CaYAu2Sn2 (P-3m1)

This crystal was modelled from CaYCu2Sn2 (P-3m1) by replacing Cu by Au.

We optimised the atoms and lattice with plane-wave r2SCAN in our DFT code, keeping the symmetry. For comparison we relaxed it with the hybrid HSE06 (our DFT code) and PBEsol (our DFT code).

Computing times, on virtual CPUs of a shared AMD EPYC server
Method | k-points | One run
r2SCAN (our DFT code) | 10×10×6 | 64 s on 1 CPU
r2SCAN (VASP) | 10×10×6 | not given
PBEsol (our DFT code) | 10×10×6 | 36 s on 1 CPU
r2SCAN+D3(BJ) (our DFT code) | 10×10×6 | 2.1 min on 1 CPU
HSE06 (our DFT code) | 8×8×5 | 43 s on 6 CPUs
One run is the wall time to compute the 6-atom cell from scratch, at fixed geometry with those k-points, plus any analysis of its bands, orbitals and charges, which differs between methods.

A machine-learned potential finds that this structure, once disturbed, distorts and gains at least 41 meV per atom. HSE06 tends to make a metal's bands too wide and its moments too large, so a GGA is often nearer to measurement. The density of states is a broadened average over interpolated bands, and can be 20% or more from the value at the Fermi level itself.

The crystal is trigonal (P-3m1). Its primitive cell in JSON:
{"lattice_angstrom": [[4.7006, 0.0, 0.0], [-2.3503, 4.0708, 0.0], [0.0, 0.0, 7.5882]], "species": ["Ca", "Au", "Au", "Y", "Sn", "Sn"], "fractional": [[0.0, 0.0, 0.0], [0.3333, 0.6667, 0.2815], [0.6667, 0.3333, 0.7185], [0.0, 0.0, 0.5], [0.3333, 0.6667, 0.7401], [0.6667, 0.3333, 0.2599]]}

Property | Method and value
Formation energy (eV/atom) | r2SCAN gives −0.796, HSE06 gives −0.778, PBEsol gives −0.780
Volume per atom (Å³) | r2SCAN gives 24.20, HSE06 gives 24.28, PBEsol gives 23.28
Bulk modulus (GPa) | PBEsol gives 61
Density of states at E_F (states/eV per atom) | r2SCAN gives 0.45, HSE06 gives 0.40, PBEsol gives 0.49
Shear modulus (GPa) | PBEsol gives 31
Debye temperature from elasticity (K) | PBEsol gives 216

It has no band gap in r2SCAN. It has none in HSE06 either.

At 0 K, PBEsol finds it unstable, with imaginary vibration at the zone centre (down to 67i cm⁻¹).